Computed properties of Sc3Y2N5 (C2/m)

This crystal was derived from Sc3In2N5 (C2/m; itself made from ScN by substitution) by replacing In by Y.

VASP relaxed the cell in PBEsol, with PBE PAW potentials (N, Sc_sv, Y_sv), a 520 eV cutoff, Gaussian smearing of 0.1 eV. A copy was also relaxed with the machine-learned potential MACE-MPA-0.

Computing times, on virtual CPUs of a shared server
Method | k-points | One run
PBEsol (VASP) | 10×10×10 | 3.8 min on 8 CPUs
MACE-MPA-0 | n/a | under 1 s on 1 CPU
One run is the wall time to compute the 10-atom cell from scratch, at fixed geometry with those k-points, plus any analysis of its bands, orbitals and charges, which differs between methods.

The crystal is monoclinic (C2/m). Its primitive cell in extended XYZ format, in Å:
10
Lattice="0 -3.2712 0 -5.4396 1.6356 -0.0071 -1.4927 1.6356 -6.999" pbc="T T T"
N -6.015 1.636 -4.867
N -4.046 -1.636 -0.725
N -3.466 0 -3.503
N -2.886 1.636 -6.281
N -0.918 -1.636 -2.139
Sc -4.963 1.636 -2.79
Sc -1.97 -1.636 -4.216
Sc 0 -1.636 0
Y -4.467 0 -5.574
Y -2.465 0 -1.432

Y has 6 N at 2.30 to 2.40 Å; Sc has 6 N at 2.24 to 2.33 Å.

Property | Method and value
Formation energy (eV/atom) | PBEsol gives −1.957, MACE-MPA-0 gives −1.824
Volume per atom (Å³) | PBEsol gives 12.45, MACE-MPA-0 gives 12.89
Bulk modulus (GPa) | MACE-MPA-0 gives 190

It has no band gap in PBEsol.

At 0 K, MACE-MPA-0 finds no imaginary vibration in a supercell of 80 atoms.